Computed properties of AuCuHgSnTe4 (I-4)

AuCuHgSnTe4 was modelled from AgCuHgSnTe4 (I-4) by replacing Ag by Au.

The geometry is from r2SCAN (VASP, 520 eV cutoff) under symmetry constraints. Values from PBEsol (GPAW) and the machine-learned potential SevenNet-0 follow a separate relaxation.

Computing times, on virtual CPUs of a shared AMD EPYC server
Method | k-points | One run
r2SCAN (VASP) | 8×8×8 | not given
r2SCAN (GPAW) | 8×8×8 | 9 min on 8 CPUs
PBEsol (GPAW) | 8×8×8 | 3.5 min on 8 CPUs
rMS-RPBEl (VASP) | 8×8×8 | not given
SevenNet-0 | n/a | under 1 s on 1 CPU
One run is the wall time to compute the 8-atom cell from scratch, at fixed geometry with those k-points, plus any analysis of its bands, orbitals and charges, which differs between methods.

data_AuCuHgSnTe4
_symmetry_space_group_name_H-M 'I-4'
_symmetry_Int_Tables_number 82
_cell_length_a 6.367
_cell_length_b 6.367
_cell_length_c 12.512
_cell_angle_alpha 90
_cell_angle_beta 90
_cell_angle_gamma 90
loop_
_atom_site_label
_atom_site_fract_x
_atom_site_fract_y
_atom_site_fract_z
Cu1 0 0 0.5
Au1 0 0 0
Sn1 0 0.5 0.25
Te1 0.2362 0.2423 0.3881
Hg1 0.5 0 0.25

Cu has 4 Te at 2.57 Å; Sn has 4 Te at 2.82 Å; Hg has 4 Te at 2.86 Å.

At 0 K, SevenNet-0 finds no imaginary vibration in a supercell of 64 atoms.

Property | r2SCAN | PBEsol | SevenNet-0
Formation energy (eV/atom) | −0.162 | −0.108 | −0.192
Volume per atom (Å³) | 31.70 | 30.88 | 32.82
Bulk modulus (GPa) | n/a | n/a | 41

It has no band gap in r2SCAN.